Relaxed structures: Sn3N4

Films of Sn3N4 with (0001) faces were cut to different thicknesses. Each has the bulk's composition, and bare surfaces. The in-plane lattice was held at the bulk's, and all atoms relaxed.

The (0001) surface of Sn3N4 (P63/m), 8.6 Å film, relaxed in PBEsol (GPAW):
35
Lattice="8.8143 0 0 -4.4071 7.6334 0 0 0 19.8702" pbc="T T F"
N 0 5.089 6.125
N 6.006 0.298 6.373
N 1.662 2.283 6.373
N 5.553 5.052 6.373
Sn -0.078 3.111 6.68
Sn 1.752 6.011 6.68
Sn -1.674 6.145 6.68
Sn 5.978 1.274 8.151
Sn 2.521 1.82 8.151
N -1.378 2.775 8.211
Sn 4.722 4.54 8.151
N 2.693 5.052 8.211
N -1.315 7.44 8.211
N 4.407 2.544 8.266
N 6.274 0.262 9.935
N 1.497 2.069 9.935
Sn -0.29 3.061 9.935
N 0 5.089 9.935
N 5.451 5.302 9.935
Sn 1.901 5.851 9.935
Sn -1.611 6.354 9.935
N 4.407 2.544 11.604
Sn 5.978 1.274 11.719
Sn 2.521 1.82 11.719
N -1.378 2.775 11.659
Sn 4.722 4.54 11.719
N 2.693 5.052 11.659
N -1.315 7.44 11.659
Sn -0.078 3.111 13.19
Sn 1.752 6.011 13.19
Sn -1.674 6.145 13.19
N 6.006 0.298 13.497
N 1.662 2.283 13.497
N 5.553 5.052 13.497
N 0 5.089 13.745
